Relaxed structures from a DFT study of interstitial F in TiO2 (I41/amd)

They can include metastable forms and reference structures, such as a clean host or a free molecule. Learned potentials proposed many of the starting structures, and made any amorphous part.

A periodic cell (FO48Ti24, charge -1), relaxed in HSE06:
73
Lattice="0 0 9.58 -7.5551 7.5551 0 -9.4438 -1.8888 4.79" pbc="T T T"
Ti -3.77 2.809 1.194
Ti -7.758 6.609 1.195
O -5.643 2.743 1.637
O -1.877 -0.215 1.894
O -11.284 6.435 3.139
O -7.545 2.807 3.174
O -3.754 2.82 3.185
O -7.594 6.447 3.158
Ti -5.635 -0.981 3.542
Ti -5.654 2.796 3.591
Ti -9.435 2.851 3.59
Ti -9.439 6.657 3.688
O -9.432 0.934 3.994
O -5.602 0.901 3.996
O -13.253 4.687 4.004
O -9.433 4.712 4.018
O -5.647 4.687 4.003
O -1.884 0.976 4.132
O -9.368 -0.96 5.536
O -5.668 -0.964 5.556
O -13.269 2.804 5.579
O -9.46 2.811 5.561
O -5.698 2.795 5.555
O -9.46 6.615 5.625
Ti -9.443 0.923 5.964
Ti -5.671 0.91 5.982
Ti -13.3 4.709 5.975
Ti -9.48 4.709 5.997
Ti -5.688 4.704 5.974
Ti -1.862 0.999 6.056
O -11.331 0.916 6.4
O -7.559 0.939 6.398
O -3.787 0.954 6.423
O -11.37 4.71 6.395
O -7.554 4.714 6.398
O -15.157 4.771 6.412
O -9.459 4.641 7.905
O -13.25 4.673 7.942
O -9.45 0.899 7.953
O -5.686 0.906 7.964
O -1.883 0.948 8.011
O -5.683 4.686 7.956
Ti -15.137 4.685 8.34
Ti -11.326 0.944 8.405
Ti -7.576 0.92 8.39
Ti -3.801 0.906 8.379
Ti -11.364 4.697 8.368
Ti -7.554 4.705 8.386
O -7.581 -0.984 8.789
O -11.296 2.818 8.798
O -7.596 2.81 8.793
O -3.775 2.811 8.809
O -11.309 6.584 8.773
O -7.582 6.588 8.788
O -7.557 0.92 10.341
O -3.835 0.911 10.329
O -11.611 4.684 10.338
O -7.291 4.67 10.349
F -9.446 5.544 10.274
O -11.322 0.97 10.396
O -15.095 4.696 10.357
Ti -7.476 -0.965 10.768
Ti -11.355 2.883 10.796
Ti -7.534 2.854 10.769
Ti -11.115 6.605 10.771
O -9.426 -0.947 11.21
O -5.63 -0.904 11.192
O -13.248 2.747 11.219
O -9.437 2.903 11.189
O -7.521 -0.983 12.744
O -11.337 2.839 12.758
Ti -9.412 -0.962 13.163
Ti -13.24 2.798 13.168

A periodic cell (FO48Ti24, charge +3), relaxed in DD-RSH-CAM:
73
Lattice="0 0 9.58 -7.5551 7.5551 0 -9.4438 -1.8888 4.79" pbc="T T T"
Ti -3.806 2.928 1.192
Ti -7.483 6.571 1.207
O -5.664 2.814 1.601
O -9.395 6.625 1.64
O -3.789 2.801 3.135
O -7.535 2.816 3.175
O -11.274 6.519 3.17
O -7.503 6.576 3.18
Ti -5.617 -1.007 3.594
Ti -9.424 2.8 3.599
Ti -5.697 2.883 3.578
Ti -9.338 6.53 3.61
O -9.375 0.915 4.038
O -5.64 0.918 4.024
O -1.869 0.893 4.027
O -13.182 4.697 4.033
O -9.387 4.68 4.029
O -5.616 4.713 4.004
O -5.642 2.825 5.538
O -9.341 -0.969 5.562
O -5.618 -0.966 5.568
O -13.219 2.819 5.579
O -9.417 2.784 5.577
O -9.415 6.576 5.573
Ti -5.67 0.949 5.851
Ti -1.722 0.871 5.936
Ti -9.482 0.911 5.951
Ti -13.176 4.749 6.024
Ti -9.389 4.665 5.999
Ti -5.643 4.713 5.991
O -11.353 0.816 6.361
O -15.055 4.703 6.437
O -11.29 4.656 6.418
O -7.511 4.715 6.417
O -7.442 0.933 6.572
O -3.839 0.906 6.569
O -9.553 0.928 7.939
O -1.706 0.947 7.943
O -9.395 4.631 7.939
O -5.632 4.651 7.961
O -13.148 4.792 7.979
Ti -3.408 1.072 8.337
O -5.789 1.171 8.33
Ti -11.262 4.525 8.346
Ti -11.434 0.848 8.384
Ti -15.049 4.724 8.391
Ti -7.522 4.697 8.388
Ti -7.854 0.955 8.48
O -7.554 -0.941 8.816
O -11.339 2.769 8.795
O -7.643 2.826 8.844
O -3.666 2.827 8.807
F -10.903 6.508 8.779
O -7.492 6.58 8.82
O -5.193 0.302 8.975
O -3.9 0.835 10.244
O -11.344 0.894 10.341
O -15.042 4.699 10.343
O -11.304 4.689 10.323
O -7.591 0.925 10.384
O -7.525 4.713 10.367
Ti -7.474 -0.979 10.752
Ti -11.309 2.76 10.814
Ti -7.556 2.835 10.787
Ti -11.253 6.451 10.9
O -9.369 -1.005 11.169
O -5.607 -1.013 11.232
O -13.19 2.825 11.219
O -9.437 2.813 11.219
O -7.481 -0.974 12.748
O -11.303 2.801 12.746
Ti -13.203 2.864 13.144
Ti -9.268 -0.996 13.216

A periodic cell (FO48Ti24, charge +2, net moment 1 μB), relaxed in DD-RSH-CAM:
73
Lattice="0 0 9.58 -7.5551 7.5551 0 -9.4438 -1.8888 4.79" pbc="T T T"
Ti -3.727 2.841 1.226
Ti -7.499 6.562 1.213
O -5.622 2.809 1.615
O -9.392 6.578 1.652
O -7.516 2.815 3.178
O -3.741 2.793 3.172
O -11.294 6.544 3.163
O -7.519 6.537 3.189
Ti -5.655 -1.044 3.573
Ti -9.405 2.807 3.61
Ti -5.668 2.893 3.566
Ti -9.351 6.535 3.614
O -9.39 0.912 4.048
O -5.627 0.907 3.986
O -1.864 0.894 4.046
O -13.19 4.678 4.024
O -9.393 4.683 4.04
O -5.609 4.705 4.016
O -5.619 -0.986 5.537
O -5.642 2.813 5.53
O -9.377 -0.975 5.576
O -13.21 2.812 5.599
O -9.379 2.79 5.584
O -9.426 6.577 5.585
Ti -5.622 0.918 5.787
Ti -9.415 0.909 5.964
Ti -1.843 0.894 5.989
Ti -13.181 4.701 6.029
Ti -9.397 4.682 6.014
Ti -5.631 4.696 6.016
O -11.282 0.893 6.435
O -11.295 4.648 6.429
O -7.51 4.709 6.438
O -7.43 0.889 6.521
O -3.817 0.919 6.496
O -15.064 4.709 6.452
O -9.445 0.908 7.984
O -1.819 0.919 7.97
O -5.623 4.607 7.984
O -9.408 4.67 7.957
O -13.163 4.773 7.987
O -5.62 1.538 8.219
O -5.519 0.248 8.345
Ti -11.366 0.854 8.409
Ti -7.718 0.923 8.424
Ti -3.57 1.052 8.422
Ti -11.274 4.534 8.375
Ti -15.072 4.715 8.404
Ti -7.529 4.68 8.404
O -11.304 2.775 8.808
F -11.031 6.534 8.779
O -7.516 6.575 8.827
O -7.689 -1.003 8.857
O -7.685 2.825 8.855
O -3.536 2.849 8.86
O -3.733 0.866 10.312
O -11.306 4.709 10.323
O -11.33 0.908 10.364
O -7.503 0.909 10.358
O -15.048 4.677 10.38
O -7.487 4.698 10.376
Ti -7.543 -0.988 10.774
Ti -11.293 2.798 10.826
Ti -7.531 2.805 10.78
Ti -11.275 6.557 10.896
O -9.42 -0.979 11.223
O -5.63 -0.989 11.206
O -13.181 2.806 11.239
O -9.41 2.796 11.225
O -7.518 -0.996 12.763
O -11.28 2.843 12.75
Ti -9.355 -1.001 13.206
Ti -13.184 2.831 13.181

A periodic cell (FO48Ti24, charge +1), relaxed in DD-RSH-CAM:
73
Lattice="0 0 9.58 -7.5551 7.5551 0 -9.4438 -1.8888 4.79" pbc="T T T"
Ti -3.734 2.828 1.242
Ti -7.51 6.571 1.219
O -5.615 2.803 1.632
O -9.403 6.584 1.655
O -7.509 2.798 3.187
O -3.73 2.774 3.185
O -7.519 6.536 3.191
O -11.297 6.564 3.171
Ti -5.673 -0.978 3.621
Ti -9.391 2.792 3.617
Ti -5.639 2.826 3.612
Ti -9.356 6.542 3.621
O -9.405 0.911 4.045
O -1.833 0.897 4.046
O -13.193 4.679 4.041
O -9.392 4.684 4.044
O -5.604 4.697 4.033
O -5.626 0.905 4.069
O -5.621 -0.998 5.549
O -5.637 2.818 5.54
O -9.399 -0.981 5.582
O -13.207 2.799 5.602
O -9.393 2.793 5.585
O -9.411 6.574 5.585
Ti -9.392 0.911 6
Ti -5.623 0.91 5.988
Ti -1.848 0.903 6.006
Ti -13.189 4.701 6.023
Ti -9.396 4.683 6.015
Ti -5.627 4.677 6.013
O -11.281 0.889 6.45
O -3.737 0.932 6.436
O -11.298 4.642 6.432
O -7.512 4.696 6.445
O -7.503 0.889 6.451
O -15.066 4.704 6.456
O -5.621 1.656 7.929
O -5.586 0.229 7.993
O -9.394 0.904 7.987
O -1.86 0.918 7.986
O -5.622 4.625 7.993
O -13.167 4.744 7.998
O -9.412 4.676 7.965
Ti -11.3 0.847 8.401
Ti -7.567 0.914 8.409
Ti -3.679 1.058 8.394
Ti -11.281 4.532 8.377
Ti -15.068 4.695 8.418
Ti -7.525 4.678 8.413
O -11.294 2.777 8.81
F -11.104 6.546 8.769
O -7.52 6.574 8.832
O -7.662 -1.003 8.863
O -7.661 2.823 8.864
O -3.569 2.839 8.86
O -3.781 0.861 10.299
O -11.302 4.714 10.326
O -11.294 0.916 10.37
O -7.467 0.909 10.351
O -15.058 4.676 10.389
O -7.492 4.698 10.383
Ti -7.538 -0.994 10.785
Ti -11.288 2.793 10.834
Ti -7.516 2.805 10.793
Ti -11.303 6.564 10.904
O -9.414 -0.974 11.241
O -5.635 -0.989 11.226
O -13.177 2.805 11.24
O -9.402 2.793 11.229
O -7.525 -0.98 12.78
O -11.279 2.837 12.756
Ti -9.396 -0.991 13.211
Ti -13.186 2.841 13.196

A periodic cell (FO48Ti24, net moment 1 μB), relaxed in DD-RSH-CAM:
73
Lattice="0 0 9.58 -7.5551 7.5551 0 -9.4438 -1.8888 4.79" pbc="T T T"
Ti -3.79 2.807 1.183
Ti -7.475 6.621 1.181
O -1.874 -0.22 1.541
O -5.674 2.836 1.624
F -9.548 5.441 1.919
O -7.565 2.823 3.15
O -3.781 2.804 3.146
O -7.568 6.566 3.125
O -11.331 6.615 3.154
Ti -5.668 -0.954 3.589
Ti -9.452 2.816 3.575
Ti -5.673 2.82 3.575
Ti -9.448 6.56 3.59
O -9.461 0.94 3.995
O -5.673 0.934 4.01
O -1.876 0.927 4.032
O -13.211 4.711 4.004
O -5.664 4.705 4.009
O -9.437 4.659 4.121
O -5.663 -0.958 5.539
O -9.296 -0.932 5.509
O -13.23 2.819 5.547
O -5.671 2.818 5.548
O -9.446 6.587 5.514
O -9.45 2.788 5.583
Ti -9.426 0.925 5.983
Ti -5.659 0.934 5.978
Ti -1.898 0.933 5.965
Ti -13.181 4.701 5.964
Ti -9.43 4.67 6.003
Ti -5.67 4.695 5.982
O -11.335 0.872 6.396
O -3.773 0.924 6.401
O -7.538 0.955 6.413
O -15.12 4.733 6.386
O -11.338 4.706 6.404
O -7.557 4.708 6.414
O -9.438 0.901 7.935
O -5.658 0.917 7.94
O -1.881 0.923 7.947
O -13.24 4.699 7.923
O -5.669 4.705 7.944
O -9.452 4.695 7.986
Ti -11.336 0.904 8.357
Ti -7.549 0.935 8.368
Ti -3.777 0.926 8.378
Ti -15.11 4.701 8.383
Ti -11.341 4.685 8.385
Ti -7.557 4.712 8.388
O -7.556 -0.965 8.795
O -11.314 2.795 8.779
O -7.564 2.81 8.797
O -3.748 2.824 8.79
O -11.288 6.592 8.824
O -7.572 6.604 8.804
O -11.358 0.924 10.339
O -7.541 0.926 10.336
O -3.918 0.948 10.312
O -15.116 4.704 10.329
O -11.5 4.675 10.29
O -7.471 4.704 10.313
Ti -7.575 -0.951 10.755
Ti -11.348 2.806 10.756
Ti -7.557 2.824 10.765
Ti -11.37 6.587 10.778
O -9.437 -0.948 11.178
O -5.641 -0.95 11.181
O -13.236 2.792 11.199
O -9.45 2.797 11.185
O -7.541 -0.963 12.708
O -11.336 2.838 12.717
Ti -9.444 -0.942 13.152
Ti -13.224 2.812 13.156

A periodic cell (FO48Ti24, charge -1), relaxed in DD-RSH-CAM:
73
Lattice="0 0 9.58 -7.5551 7.5551 0 -9.4438 -1.8888 4.79" pbc="T T T"
Ti -3.769 2.811 1.195
Ti -7.759 6.608 1.195
O -5.643 2.756 1.644
O -1.877 -0.239 1.904
O -11.289 6.453 3.135
O -7.546 2.809 3.162
O -3.756 2.817 3.175
O -7.591 6.46 3.152
Ti -5.64 -0.982 3.543
Ti -5.655 2.797 3.59
Ti -9.436 2.85 3.588
Ti -9.439 6.656 3.684
O -9.432 0.935 4.006
O -5.614 0.902 4.006
O -13.25 4.689 4.015
O -9.435 4.711 4.027
O -5.65 4.686 4.015
O -1.884 0.974 4.136
O -9.388 -0.959 5.529
O -5.671 -0.965 5.547
O -5.693 2.795 5.547
O -13.261 2.806 5.569
O -9.457 2.811 5.551
O -9.456 6.614 5.614
Ti -9.445 0.924 5.967
Ti -5.672 0.91 5.981
Ti -13.292 4.71 5.979
Ti -9.476 4.708 5.997
Ti -5.687 4.705 5.977
Ti -1.866 0.993 6.052
O -11.331 0.924 6.411
O -7.56 0.933 6.407
O -3.788 0.95 6.432
O -11.365 4.71 6.407
O -7.551 4.711 6.409
O -15.152 4.761 6.423
O -9.449 0.902 7.946
O -9.456 4.65 7.9
O -13.246 4.675 7.937
O -5.68 4.689 7.949
O -5.685 0.908 7.953
O -1.886 0.947 7.997
Ti -15.134 4.683 8.342
Ti -11.326 0.943 8.403
Ti -7.574 0.918 8.388
Ti -3.801 0.907 8.38
Ti -11.36 4.699 8.372
Ti -7.552 4.705 8.387
O -7.576 -0.985 8.799
O -11.301 2.815 8.804
O -7.591 2.807 8.8
O -3.778 2.814 8.818
O -11.316 6.587 8.785
O -7.576 6.589 8.798
O -7.549 0.917 10.331
O -3.819 0.913 10.323
O -15.099 4.695 10.348
O -11.582 4.677 10.329
O -7.317 4.665 10.338
F -9.446 5.567 10.258
O -11.328 0.965 10.384
Ti -7.483 -0.967 10.769
Ti -7.534 2.85 10.767
Ti -11.355 2.875 10.793
Ti -11.114 6.603 10.771
O -9.43 -0.943 11.22
O -5.636 -0.914 11.203
O -13.248 2.762 11.227
O -9.437 2.892 11.198
O -7.528 -0.982 12.736
O -11.336 2.837 12.747
Ti -9.417 -0.963 13.165
Ti -13.238 2.801 13.17
